Tetragonal Rb2PtCl4 from first principles

Rb2PtCl4 was modelled from Cs2PtCl4 (Cmcm) by replacing Cs by Rb.

The geometry is from PBEsol (Quantum ESPRESSO, 45 Ry cutoff) under symmetry constraints. Single-point runs followed with G0W0@PBE (VASP). Values from the machine-learned potential PET-OMAD-S follow a separate relaxation.

Computing times, on virtual CPUs of a shared server
Method | k-points | One run
PBEsol (Quantum ESPRESSO) | 4×4×5 | 1.9 min on 4 CPUs
r2SCAN (VASP) | 4×4×5 | not given
HSE06@PBE (GPAW) | 2×2×3 | not given
G0W0@PBE (VASP) | 2×2×3 | not given
PET-OMAD-S | n/a | under 1 s on 1 CPU
One run is the wall time to compute the 7-atom cell from scratch, at fixed geometry with those k-points, plus any analysis of its bands, orbitals and charges, which differs between methods.

The G0W0@PBE gap is rough, as its k-mesh is coarse. Spin-orbit coupling is left out of the properties listed below, though the crystal holds Pt.

The crystal is tetragonal (P4/mmm). Its primitive cell in JSON:
{"lattice_angstrom": [[5.0207, -5.0207, 0.0], [5.0207, 5.0207, 0.0], [0.0, 0.0, 4.3714]], "species": ["Cl", "Cl", "Cl", "Cl", "Rb", "Rb", "Pt"], "fractional": [[0.2287, 0.7713, 0.0], [0.2287, 0.2287, 0.0], [0.7713, 0.7713, 0.0], [0.7713, 0.2287, 0.0], [0.0, 0.5, 0.5], [0.5, 0.0, 0.5], [0.0, 0.0, 0.0]]}

At 0 K, PBEsol finds no imaginary vibration at the zone centre.

Method | Band gap (eV) | Formation energy (eV/atom) | Volume per atom (Å³) | Bulk modulus (GPa)
PBEsol | 1.98 | −1.401 | 31.48 | n/a
G0W0@PBE | 4.61 | n/a | n/a | n/a
PET-OMAD-S | n/a | −1.382 | 31.65 | 12

In PBEsol the gap is nearly direct; the valence edge is mainly Pt d and Cl p; the conduction edge is mainly Pt d and Cl p. RevPBE in the program GPAW disagrees on the volume per atom, giving 37.42 Å³. Local-orbital PBE in the program CP2K disagrees on the volume per atom, giving 34.65 Å³.